Computed properties of BiTaP2Cl2 (P-6m2)

This crystal was modelled from ScTaP2Cl2 (P-6m2; itself made from MoS2 by substitution) by replacing Sc by Bi.

VASP relaxed the cell in r2SCAN+D3(BJ), with PBE PAW potentials (P, Cl, Ta_pv, Bi_d), a 450 eV cutoff, Gaussian smearing of 0.1 eV. A copy was also relaxed with rev-vdW-DF2 (Quantum ESPRESSO) and LDA (GPAW).

Computing times, on virtual CPUs of a shared Intel Xeon server
Method | k-points | One run
r2SCAN+D3(BJ) (VASP) | 13×13×3 | not given
r2SCAN+D3(BJ) (GPAW) | 13×13×3 | 2.6 min on 4 CPUs
rev-vdW-DF2 (Quantum ESPRESSO) | 13×13×3 | not given
LDA (GPAW) | 13×13×3 | 1.7 min on 2 CPUs
SCAN (GPAW) | 13×13×3 | 4.5 min on 2 CPUs
One run is the wall time to compute the 6-atom cell from scratch, at fixed geometry with those k-points, plus any analysis of its bands, orbitals and charges, which differs between methods.

A machine-learned potential finds that this structure, once disturbed, distorts and gains at least 400 meV per atom. The formation energy's elemental references include orthorhombic P. The density of states is a broadened average over interpolated bands, and can be 20% or more from the value at the Fermi level itself.

The crystal is hexagonal (P-6m2). Its primitive cell in fractional coordinates:
a, b, c = 3.213, 3.213, 14.135 Å; α, β, γ = 90°, 90°, 120°
P 0.6667 0.3333 0.3422
P 0.6667 0.3333 0.6578
Cl 0.3333 0.6667 0.1236
Cl 0.3333 0.6667 0.8764
Bi 0.3333 0.6667 0.5
Ta 0.6667 0.3333 0

Formation energy (eV/atom): r2SCAN+D3(BJ) gives 0.087, rev-vdW-DF2 gives 0.011, LDA gives −0.064
Volume per atom (Å³): r2SCAN+D3(BJ) gives 21.06, rev-vdW-DF2 gives 20.99, LDA gives 19.64
Density of states at E_F (states/eV per atom): r2SCAN+D3(BJ) gives 0.53, rev-vdW-DF2 gives 0.59, LDA gives 0.58

It has no band gap in r2SCAN+D3(BJ), and the states at the Fermi level are mainly Ta d and P p.

In r2SCAN+D3(BJ) it is unstable against its elements.